Computed properties of Nb3Al2Mo3N8 (P3m1)

Nb3Al2Mo3N8 was derived from Nb3V2Mo3N8 (P3m1; itself made from MoN by substitution) by replacing V by Al.

VASP relaxed the cell in r2SCAN, with PBE PAW potentials (N, Al, Nb_sv, Mo_sv), a 520 eV cutoff, Gaussian smearing of 0.1 eV. A copy was also relaxed with the machine-learned potential PET-OMat-S.

Computing times, on virtual CPUs of a shared Intel Xeon server
Method | k-points | One run
r2SCAN (VASP) | 12×12×1 | 2.4 min on 4 CPUs
LAK (VASP) | 12×12×1 | 39 min on 1 CPU
PET-OMat-S | n/a | under 1 s on 1 CPU
One run is the wall time to compute the 16-atom cell from scratch, at fixed geometry with those k-points, plus any analysis of its bands, orbitals and charges, which differs between methods.

A machine-learned potential finds that this structure, once disturbed, distorts and gains at least 9 meV per atom. The density of states is a broadened average over interpolated bands, and can be 20% or more from the value at the Fermi level itself.

The crystal is trigonal (P3m1). Its primitive cell in fractional coordinates:
a, b, c = 2.876, 2.876, 22.141 Å; α, β, γ = 90°, 90°, 120°
N 0.6667 0.3333 0.057
N 0.3333 0.6667 0.1913
N 0.6667 0.3333 0.2959
N 0.3333 0.6667 0.4311
N 0.6667 0.3333 0.5579
N 0.3333 0.6667 0.6909
N 0.6667 0.3333 0.8223
N 0.3333 0.6667 0.9527
Al 0 0 0.0064
Al 0 0 0.2432
Nb 0 0 0.3639
Nb 0 0 0.6242
Nb 0 0 0.7573
Mo 0 0 0.1247
Mo 0 0 0.4937
Mo 0 0 0.8875

Formation energy (eV/atom): r2SCAN gives −0.944, PET-OMat-S gives −0.790
Volume per atom (Å³): r2SCAN gives 9.92, PET-OMat-S gives 10.09
Bulk modulus (GPa): PET-OMat-S gives 298
Density of states within 0.4 eV of E_F (states/eV per atom): r2SCAN gives 0.32

It has no band gap in r2SCAN, and the states at the Fermi level are mainly Mo d and Nb d.

At 0 K, PET-OMat-S finds it unstable, with imaginary vibration in a supercell of 64 atoms (down to 230i cm⁻¹).